Relaxed structures: Mg8Pd2Sn3

Films of Mg8Pd2Sn3 with (100) faces were cut to different thicknesses. Each has the bulk's composition, and bare surfaces. Indices refer to the conventional cell of the ordered crystal (Cmmm). The in-plane lattice was held at the bulk's, and all atoms relaxed.

The (100) surface of Mg8Pd2Sn3 (Cmmm), 4.3 Å film, relaxed in r2SCAN:
13
Lattice="4.7832 0 0 0 13.7051 0 0 0 16.6589" pbc="T T F"
Mg 2.392 5.108 6.758
Sn 0 6.853 6.775
Mg 2.392 8.597 6.758
Sn 2.392 0 8.329
Mg 0 1.507 8.329
Pd 2.392 2.929 8.329
Mg 0 4.274 8.329
Mg 0 9.431 8.329
Pd 2.392 10.776 8.329
Mg 0 12.198 8.329
Mg 2.392 5.108 9.901
Sn 0 6.853 9.884
Mg 2.392 8.597 9.901

The (100) surface of Mg8Pd2Sn3 (Cmmm), 4.3 Å film, relaxed in PBEsol:
13
Lattice="4.795 0 0 0 13.7229 0 0 0 16.6589" pbc="T T F"
Mg 2.397 5.053 6.759
Sn 0 6.861 6.811
Mg 2.397 8.67 6.759
Sn 2.397 0 8.329
Mg 0 1.505 8.329
Pd 2.397 2.883 8.329
Mg 0 4.249 8.329
Mg 0 9.473 8.329
Pd 2.397 10.839 8.329
Mg 0 12.218 8.329
Sn 0 6.861 9.848
Mg 2.397 5.053 9.9
Mg 2.397 8.67 9.9

The (100) surface of Mg8Pd2Sn3 (Cmmm), 8.7 Å film, relaxed in r2SCAN:
26
Lattice="4.7832 0 0 0 13.7051 0 0 0 20.9971" pbc="T T F"
Sn 0 6.853 6.454
Mg 2.392 5.182 6.79
Mg 2.392 8.524 6.79
Sn 2.392 0 7.949
Mg 0 4.246 8.224
Mg 0 9.459 8.224
Pd 2.392 2.858 8.348
Pd 2.392 10.847 8.348
Mg 0 1.499 8.69
Mg 0 12.206 8.69
Sn 0 6.853 9.51
Mg 2.392 4.948 10.144
Mg 2.392 8.757 10.144
Mg 2.392 1.904 10.853
Mg 2.392 11.801 10.853
Sn 0 0 11.487
Mg 0 5.353 12.307
Mg 0 8.352 12.307
Pd 2.392 3.995 12.649
Pd 2.392 9.71 12.649
Mg 0 2.606 12.773
Mg 0 11.099 12.773
Sn 2.392 6.853 13.048
Mg 2.392 1.671 14.207
Mg 2.392 12.034 14.207
Sn 0 0 14.543

The (100) surface of Mg8Pd2Sn3 (Cmmm), 8.7 Å film, relaxed in PBEsol:
26
Lattice="4.795 0 0 0 13.7229 0 0 0 20.9971" pbc="T T F"
Sn 0 6.861 6.464
Mg 2.397 5.184 6.836
Mg 2.397 8.539 6.836
Sn 2.397 0 8.005
Mg 0 4.224 8.237
Mg 0 9.499 8.237
Pd 2.397 2.839 8.365
Pd 2.397 10.884 8.365
Mg 0 1.502 8.759
Mg 0 12.22 8.759
Sn 0 6.861 9.494
Mg 2.397 4.94 10.129
Mg 2.397 8.783 10.129
Mg 2.397 1.922 10.868
Mg 2.397 11.801 10.868
Sn 0 0 11.503
Mg 0 5.359 12.238
Mg 0 8.364 12.238
Pd 2.397 4.023 12.632
Pd 2.397 9.7 12.632
Mg 0 2.637 12.76
Mg 0 11.086 12.76
Sn 2.397 6.861 12.992
Mg 2.397 1.678 14.161
Mg 2.397 12.045 14.161
Sn 0 0 14.533

The (100) surface of Mg8Pd2Sn3 (Cmmm), 13.0 Å film, relaxed in r2SCAN:
39
Lattice="4.7832 0 0 0 13.7051 0 0 0 25.3352" pbc="T T F"
Sn 0 6.853 6.402
Mg 2.392 5.191 6.715
Mg 2.392 8.514 6.715
Sn 2.392 0 8
Mg 0 4.303 8.177
Mg 0 9.402 8.177
Pd 2.392 2.892 8.263
Pd 2.392 10.814 8.263
Mg 0 1.548 8.498
Mg 0 12.157 8.498
Sn 0 6.853 9.509
Mg 2.392 4.91 10.111
Mg 2.392 8.795 10.111
Mg 2.392 1.92 10.785
Mg 2.392 11.785 10.785
Sn 0 0 11.129
Mg 0 2.512 12.668
Pd 2.392 3.958 12.668
Mg 0 5.276 12.668
Sn 2.392 6.853 12.668
Mg 0 8.429 12.668
Pd 2.392 9.747 12.668
Mg 0 11.193 12.668
Sn 0 0 14.206
Mg 2.392 1.92 14.551
Mg 2.392 11.785 14.551
Mg 2.392 4.91 15.224
Mg 2.392 8.795 15.224
Sn 0 6.853 15.826
Mg 0 1.548 16.837
Mg 0 12.157 16.837
Pd 2.392 2.892 17.073
Pd 2.392 10.814 17.073
Mg 0 4.303 17.159
Mg 0 9.402 17.159
Sn 2.392 0 17.335
Mg 2.392 5.191 18.62
Mg 2.392 8.514 18.62
Sn 0 6.853 18.933

The (100) surface of Mg8Pd2Sn3 (Cmmm), 13.0 Å film, relaxed in PBEsol:
39
Lattice="4.795 0 0 0 13.7229 0 0 0 25.3352" pbc="T T F"
Sn 0 6.861 6.523
Mg 2.397 5.196 6.832
Mg 2.397 8.527 6.832
Sn 2.397 0 8.158
Pd 2.397 2.883 8.337
Mg 0 4.298 8.276
Mg 0 9.424 8.276
Pd 2.397 10.84 8.337
Mg 0 1.56 8.552
Mg 0 12.163 8.552
Sn 0 6.861 9.623
Mg 2.397 4.902 10.15
Mg 2.397 8.82 10.15
Mg 2.397 1.924 10.843
Mg 2.397 11.798 10.843
Sn 0 0 11.15
Mg 0 2.543 12.668
Pd 2.397 3.969 12.668
Mg 0 5.294 12.668
Sn 2.397 6.861 12.668
Mg 0 8.429 12.668
Pd 2.397 9.754 12.668
Mg 0 11.18 12.668
Sn 0 0 14.185
Mg 2.397 1.924 14.492
Mg 2.397 11.798 14.492
Mg 2.397 4.902 15.185
Mg 2.397 8.82 15.185
Sn 0 6.861 15.712
Mg 0 1.56 16.783
Mg 0 12.163 16.783
Pd 2.397 2.883 16.998
Pd 2.397 10.84 16.998
Mg 0 4.298 17.059
Mg 0 9.424 17.059
Sn 2.397 0 17.177
Mg 2.397 5.196 18.503
Mg 2.397 8.527 18.503
Sn 0 6.861 18.812
